Relaxed structures: Co2P2O7

In Co2P2O7, every Co atom was replaced by Cr, Fe or Cd. Each began in the structure of Co2P2O7, and the atoms and the lattice relaxed within its symmetry.

Co2P2O7 (C2/m), spin-polarized, relaxed in r2SCANh:
{"group": "C2/m", "cell": {"a": 6.508, "b": 8.349, "c": 4.465, "beta": 103.08}, "sites": [["Co", "4g", 0, 0.3143, 0], ["O", "2c", 0, 0, 0.5], ["O", "4i", 0.1228, 0.5, 0.2898], ["O", "8j", 0.2251, 0.1515, 0.2191], ["P", "4i", 0.2164, 0, 0.4039]]}

Cr2P2O7 (C2/m), spin-polarized, not the ground state, unstable to distortion according to a learned potential, relaxed in r2SCAN:
{"group": "C2/m", "cell": {"a": 7.067, "b": 8.421, "c": 4.585, "beta": 108.8}, "sites": [["Cr", "4g", 0, 0.3111, 0], ["O", "2c", 0, 0, 0.5], ["O", "4i", 0.1317, 0.5, 0.2787], ["O", "8j", 0.201, 0.1498, 0.2308], ["P", "4i", 0.1978, 0, 0.4106]]}

Cr2P2O7 (C2/m), spin-polarized, not the ground state, unstable to distortion according to a learned potential, relaxed in HSE06:
{"group": "C2/m", "cell": {"a": 7.107, "b": 8.434, "c": 4.643, "beta": 109.45}, "sites": [["Cr", "4g", 0, 0.3114, 0], ["O", "2c", 0, 0, 0.5], ["O", "4i", 0.1329, 0.5, 0.2788], ["O", "8j", 0.1982, 0.1492, 0.2348], ["P", "4i", 0.1962, 0, 0.4126]]}

Cd2P2O7 (C2/m), relaxed in r2SCAN:
{"group": "C2/m", "cell": {"a": 6.826, "b": 8.91, "c": 4.607, "beta": 101.44}, "sites": [["Cd", "4g", 0, 0.3067, 0], ["O", "2c", 0, 0, 0.5], ["O", "4i", 0.1358, 0.5, 0.297], ["O", "8j", 0.2257, 0.1426, 0.2334], ["P", "4i", 0.2137, 0, 0.4121]]}

Cd2P2O7 (C2/m), relaxed in PBEsol:
{"group": "C2/m", "cell": {"a": 6.82, "b": 8.896, "c": 4.608, "beta": 101.54}, "sites": [["Cd", "4g", 0, 0.3067, 0], ["O", "2c", 0, 0, 0.5], ["O", "4i", 0.1335, 0.5, 0.296], ["O", "8j", 0.2262, 0.1438, 0.2321], ["P", "4i", 0.2145, 0, 0.4113]]}

Cd2P2O7 (C2/m), relaxed in r2SCANh:
{"group": "C2/m", "cell": {"a": 6.804, "b": 8.893, "c": 4.6, "beta": 101.45}, "sites": [["Cd", "4g", 0, 0.3069, 0], ["O", "2c", 0, 0, 0.5], ["O", "4i", 0.1359, 0.5, 0.2975], ["O", "8j", 0.2255, 0.1423, 0.2332], ["P", "4i", 0.2136, 0, 0.412]]}

Cd2P2O7 (C2/m), relaxed in HSE06:
{"group": "C2/m", "cell": {"a": 6.831, "b": 8.941, "c": 4.627, "beta": 101.74}, "sites": [["Cd", "4g", 0, 0.3077, 0], ["O", "2c", 0, 0, 0.5], ["O", "4i", 0.1363, 0.5, 0.299], ["O", "8j", 0.2236, 0.1417, 0.2331], ["P", "4i", 0.2123, 0, 0.4113]]}

Cd2P2O7 (C2/m), held on the lattice of Co2P2O7, relaxed in r2SCAN:
{"group": "C2/m", "cell": {"a": 6.523, "b": 8.347, "c": 4.473, "beta": 103.06}, "sites": [["Cd", "4g", 0, 0.2918, 0], ["O", "2c", 0, 0, 0.5], ["O", "4i", 0.1274, 0.5, 0.2666], ["O", "8j", 0.2444, 0.1503, 0.2524], ["P", "4i", 0.225, 0, 0.4277]]}

Cd2P2O7 (C2/m), held on the lattice of Co2P2O7, relaxed in PBEsol:
{"group": "C2/m", "cell": {"a": 6.462, "b": 8.123, "c": 4.557, "beta": 102.59}, "sites": [["Cd", "4g", 0, 0.286, 0], ["O", "2c", 0, 0, 0.5], ["O", "4i", 0.1263, 0.5, 0.2621], ["O", "8j", 0.2487, 0.3449, 0.7393], ["P", "4i", 0.2297, 0, 0.4338]]}

Cd2P2O7 (C2/m), held on the lattice of Co2P2O7, relaxed in HSE06:
{"group": "C2/m", "cell": {"a": 6.535, "b": 8.396, "c": 4.488, "beta": 103.34}, "sites": [["Cd", "4g", 0, 0.2957, 0], ["O", "2c", 0, 0, 0.5], ["O", "4i", 0.1267, 0.5, 0.2736], ["O", "8j", 0.2398, 0.149, 0.2476], ["P", "4i", 0.2224, 0, 0.4235]]}
